Ge2SbAlTe5 (P3m1)

Ge2SbAlTe5 was modelled from Ge2SbGaTe5 (P3m1; itself made from Ge2Sb2Te5 by substitution) by rearranging the Ge and Sb atoms into a pattern of space group P3m1, then replacing Ga by Al.

How was it computed?
The geometry is from rVV10 (our DFT code, 420 eV cutoff) under symmetry constraints.

Computing times, on virtual CPUs of a shared Intel Xeon (Granite Rapids) server
Method | k-points | One run
rVV10 (our DFT code) | 9×9×1 | 2.8 min on 2 CPUs
r2SCAN+rVV10 (VASP) | 9×9×1 | not given
HSEsol (our DFT code) | 5×5×1 | 5.6 min on 4 CPUs
One run is the wall time to compute the 18-atom cell from scratch, at fixed geometry with those k-points, plus any analysis of its bands, orbitals and charges, which differs between methods.

The density of states is a broadened average over interpolated bands, and can be 20% or more from the value at the Fermi level itself. The geometry comes from the rVV10 functional, which tends to make lattice constants too large, by up to about 3%.

Where are the atoms?
The crystal is trigonal (P3m1). Its primitive cell in POSCAR format:
Ge2SbAlTe5
1.0
4.2247 0 0
-2.1123 3.6587 0
0 0 35.3676
Al Ge Sb Te
2 4 2 10
Direct
0 0 0.1626
0 0 0.6655
0.3333 0.6667 0.4378
0.6667 0.3333 0.0585
0 0 0.3285
0 0 0.8324
0.3333 0.6667 0.9492
0.6667 0.3333 0.5539
0 0 0.0089
0 0 0.5028
0.6667 0.3333 0.396
0.6667 0.3333 0.8985
0.3333 0.6667 0.1097
0.3333 0.6667 0.6131
0.3333 0.6667 0.2875
0.3333 0.6667 0.7912
0.6667 0.3333 0.2005
0.6667 0.3333 0.7034

What does the calculation predict?
Method | Formation energy (eV/atom) | Volume per atom (Å³) | Density of states within 0.4 eV of E_F (states/eV per atom)
rVV10 | −0.155 | 30.37 | 0.21

It has no band gap in rVV10. Local-orbital optB88-vdW in the program CP2K has no result, as its relaxation didn't settle in 14 steps.